Relaxed structures: SrSnO3

One point defect at a time was put into SrSnO3: O vacancy (site 3 of 4); Sr vacancy (5-fold site). The perfect cell has 40 atoms. Its lattice was held, and the atoms relaxed.

SrSnO3 (C2221), relaxed in r2SCAN:
{"group": "C222_1", "cell": {"a": 5.771, "b": 10.019, "c": 9.787}, "sites": [["O", "4a", 0.1133, 0.5, 0.5], ["O", "4b", 0, 0.1757, 0.25], ["O", "8c", 0.1436, 0.2478, 0.96], ["O", "8c", 0.2226, 0.4146, 0.212], ["Sn", "8c", 0.0541, 0.3312, 0.3892], ["Sr", "4a", 0.0493, 0, 0.5], ["Sr", "4b", 0, 0.3562, 0.75]]}

SrSnO3 (C2221), relaxed in PBEsol:
{"group": "C222_1", "cell": {"a": 5.763, "b": 10.009, "c": 9.777}, "sites": [["O", "4a", 0.1217, 0.5, 0.5], ["O", "4b", 0, 0.1747, 0.25], ["O", "8c", 0.1354, 0.2464, 0.9568], ["O", "8c", 0.2222, 0.4163, 0.2095], ["Sn", "8c", 0.0568, 0.331, 0.3893], ["Sr", "4a", 0.0512, 0, 0.5], ["Sr", "4b", 0, 0.3592, 0.75]]}

A neutral O vacancy (site 3 of 4) in SrSnO3 (C2221), 40-atom cell, relaxed in r2SCAN:
39
Lattice="-5.7707 0 0 -2.8854 5.0095 0 0 0 -19.5749" pbc="T T T"
O -4.224 3.194 -19.485
O -7.104 2.663 -19.281
Sn -3.032 1.93 -18.397
O -4.643 1.242 -17.282
Sr -5.975 3.51 -17.189
O -1.959 0.82 -17.017
O -2.868 3.34 -16.88
Sn -3.249 1.693 -15.538
Sr -0.24 0.007 -15.16
O -6.239 4.655 -14.944
O -1.456 2.02 -14.407
Sn -5.747 3.185 -13.619
O -4.292 4.232 -12.635
Sr -2.608 1.692 -12.167
O -5.252 1.758 -12.037
O -6.93 3.876 -12.019
Sn -5.288 3.449 -10.854
O -2.294 0.31 -10.075
Sr -5.289 0.149 -10.002
O -3.533 2.925 -9.965
O -6.47 2.614 -9.376
Sn -2.435 1.784 -8.659
O -4.091 0.933 -7.763
Sr -5.4 3.262 -7.298
O -1.451 0.669 -7.14
O -2.722 3.101 -7.016
Sn -3 1.354 -5.951
O -6.275 4.49 -5.24
O -4.617 2.104 -4.933
Sr -3.043 4.788 -4.886
O -1.728 1.842 -4.444
Sn -6.019 3.08 -3.803
O -4.662 4.19 -2.7
O -7.375 3.943 -2.456
Sr -3.12 1.801 -2.372
O -5.703 1.792 -2.109
Sn -5.861 3.572 -1.065
O -3.207 0.419 -0.223
Sr -5.847 0.325 -0.006

A neutral O vacancy (site 3 of 4) in SrSnO3 (C2221), 40-atom cell, relaxed in PBEsol:
39
Lattice="-5.7633 0 0 -2.8816 5.0046 0 0 0 -19.5532" pbc="T T T"
Sr -5.83 0.388 -19.501
O -4.182 3.26 -19.483
O -7.059 2.7 -19.219
Sn -3.021 1.97 -18.376
O -4.656 1.287 -17.284
Sr -5.958 3.542 -17.163
O -1.963 0.831 -16.99
O -2.86 3.378 -16.849
Sn -3.255 1.713 -15.516
Sr -0.24 0.021 -15.127
O -6.283 4.655 -14.935
O -1.457 2.005 -14.369
Sn -5.744 3.197 -13.603
O -4.269 4.243 -12.653
Sr -2.586 1.689 -12.145
O -5.212 1.749 -12.031
O -6.916 3.873 -11.982
Sn -5.256 3.438 -10.836
O -2.199 0.317 -10.09
Sr -5.273 0.148 -10.011
O -3.472 2.918 -9.982
O -6.419 2.597 -9.339
Sn -2.413 1.765 -8.642
O -4.08 0.881 -7.802
Sr -5.368 3.223 -7.28
O -1.439 0.648 -7.105
O -2.771 3.072 -6.989
Sn -3.023 1.306 -5.94
O -6.312 4.416 -5.28
O -4.697 2.005 -4.968
Sr -3.06 4.761 -4.893
O -1.795 1.796 -4.389
Sn -6.044 3.036 -3.807
O -4.615 4.104 -2.757
O -7.362 3.965 -2.464
Sr -3.163 1.879 -2.34
O -5.728 1.777 -2.064
Sn -5.847 3.601 -1.077
O -3.203 0.468 -0.248

A neutral Sr vacancy (5-fold site) in SrSnO3 (C2221), 40-atom cell, spin-polarized, relaxed in r2SCAN:
{"group": "C2", "cell": {"a": 10.019, "b": 5.771, "c": 19.575, "beta": 90.0}, "sites": [["O", "2a", 0, 0.5859, 0], ["O", "2b", 0, 0.6268, 0.5], ["O", "4c", 0.0373, 0.4159, 0.7317], ["O", "4c", 0.0682, 0.2811, 0.3939], ["O", "4c", 0.0701, 0.3184, 0.8782], ["O", "4c", 0.0861, 0.7092, 0.8528], ["O", "4c", 0.0947, 0.7387, 0.3614], ["O", "4c", 0.1788, 0.9817, 0.1243], ["O", "4c", 0.1852, 0.9657, 0.6283], ["O", "4c", 0.2106, 0.1384, 0.2708], ["O", "4c", 0.2311, 0.3105, 0.516], ["O", "4c", 0.242, 0.6297, 0.229], ["O", "4c", 0.2484, 0.3398, 0.0188], ["Sn", "4c", 0.1503, 0.4529, 0.3045], ["Sn", "4c", 0.1646, 0.5418, 0.4445], ["Sn", "4c", 0.1727, 0.5475, 0.9476], ["Sn", "4c", 0.1886, 0.4526, 0.7996], ["Sr", "2b", 0, 0.0551, 0.5], ["Sr", "4c", 0.0203, 0.9664, 0.7329], ["Sr", "4c", 0.1424, 0.5372, 0.1131], ["Sr", "4c", 0.1638, 0.5129, 0.6219]]}

A neutral Sr vacancy (5-fold site) in SrSnO3 (C2221), 40-atom cell, spin-polarized, relaxed in PBEsol:
{"group": "C2", "cell": {"a": 10.009, "b": 5.763, "c": 19.553, "beta": 90.0}, "sites": [["O", "2a", 0, 0.5551, 0], ["O", "2b", 0, 0.6397, 0.5], ["O", "4c", 0.0439, 0.3975, 0.7328], ["O", "4c", 0.066, 0.282, 0.3957], ["O", "4c", 0.0811, 0.6989, 0.852], ["O", "4c", 0.0829, 0.7361, 0.3597], ["O", "4c", 0.0902, 0.305, 0.8811], ["O", "4c", 0.1701, 0.0253, 0.1245], ["O", "4c", 0.1888, 0.973, 0.6301], ["O", "4c", 0.2069, 0.1328, 0.2726], ["O", "4c", 0.2315, 0.6249, 0.2259], ["O", "4c", 0.232, 0.3226, 0.5179], ["O", "4c", 0.2328, 0.8727, 0.9776], ["Sn", "4c", 0.1439, 0.4507, 0.3041], ["Sn", "4c", 0.1636, 0.5488, 0.444], ["Sn", "4c", 0.1766, 0.5549, 0.9489], ["Sn", "4c", 0.1973, 0.4497, 0.8009], ["Sr", "2b", 0, 0.0636, 0.5], ["Sr", "4c", 0.0264, 0.9635, 0.7353], ["Sr", "4c", 0.1313, 0.487, 0.1165], ["Sr", "4c", 0.1612, 0.5199, 0.6224]]}

A neutral Sr vacancy (5-fold site) in SrSnO3 (C2221), 40-atom cell, spin-polarized, relaxed in HSE06:
{"group": "C2", "cell": {"a": 10.027, "b": 5.778, "c": 19.511, "beta": 90.0}, "sites": [["O", "2a", 0, 0.5898, 0], ["O", "2b", 0, 0.6294, 0.5], ["O", "4c", 0.0376, 0.4142, 0.7312], ["O", "4c", 0.0673, 0.2829, 0.3943], ["O", "4c", 0.069, 0.3225, 0.8783], ["O", "4c", 0.0867, 0.7063, 0.8525], ["O", "4c", 0.0954, 0.7363, 0.3612], ["O", "4c", 0.1808, 0.9784, 0.124], ["O", "4c", 0.1869, 0.9623, 0.6282], ["O", "4c", 0.2101, 0.1377, 0.2707], ["O", "4c", 0.23, 0.3093, 0.5163], ["O", "4c", 0.2423, 0.629, 0.2292], ["O", "4c", 0.2465, 0.3403, 0.0192], ["Sn", "4c", 0.1501, 0.4517, 0.3043], ["Sn", "4c", 0.1643, 0.5417, 0.4446], ["Sn", "4c", 0.1729, 0.5496, 0.9477], ["Sn", "4c", 0.1885, 0.4515, 0.7994], ["Sr", "2b", 0, 0.0563, 0.5], ["Sr", "4c", 0.0209, 0.9677, 0.7312], ["Sr", "4c", 0.1413, 0.5423, 0.1128], ["Sr", "4c", 0.1634, 0.5127, 0.622]]}
